Trigonal LiCu3In2 from first principles

LiCu3In2 was derived from LiCu3Sn2 (P-3m1; itself made from SnCu by substitution) by replacing Sn by In.

PBE: plane-wave DFT (GPAW), gave the structure
PET-MAD-S 1.6: machine-learned potential, relaxed for itself

Computing times, on virtual CPUs of a shared server
Method | k-points | One run
PBE (GPAW) | 8×8×2 | 1.8 min on 4 CPUs
revTPSS (VASP) | 8×8×2 | not given
PET-MAD-S 1.6 | n/a | under 1 s on 1 CPU
One run is the wall time to compute the 12-atom cell from scratch, at fixed geometry with those k-points, plus any analysis of its bands, orbitals and charges, which differs between methods.

The density of states is a broadened average over interpolated bands, and can be 20% or more from the value at the Fermi level itself. The k-mesh alone can make changes of about 3% in the density of states, so its trend here is hardly resolved.

data_LiCu3In2
_symmetry_space_group_name_H-M 'P-3m1'
_symmetry_Int_Tables_number 164
_cell_length_a 4.235
_cell_length_b 4.235
_cell_length_c 14.502
_cell_angle_alpha 90
_cell_angle_beta 90
_cell_angle_gamma 120
loop_
_atom_site_label
_atom_site_fract_x
_atom_site_fract_y
_atom_site_fract_z
Li1 0.3333 0.6667 0.4215
Cu1 0 0 0.3378
Cu2 0 0 0.1698
Cu3 0 0 0
Cu4 0 0 0.5
In1 0.6667 0.3333 0.2636
In2 0.3333 0.6667 0.0867

Formation energy (eV/atom): PBE gives 0.063, PET-MAD-S 1.6 gives 0.074
Volume per atom (Å³): PBE gives 18.77, PET-MAD-S 1.6 gives 17.96
Bulk modulus (GPa): PET-MAD-S 1.6 gives 64
Density of states within 0.4 eV of E_F (states/eV per atom): PBE gives 0.37

It has no band gap in PBE. Local-orbital AM05 in the program SIESTA disagrees on the formation energy, giving 0.204 eV/atom.

At 0 K, PET-MAD-S 1.6 finds no imaginary vibration in a supercell of 48 atoms. In PBE it is unstable against its elements.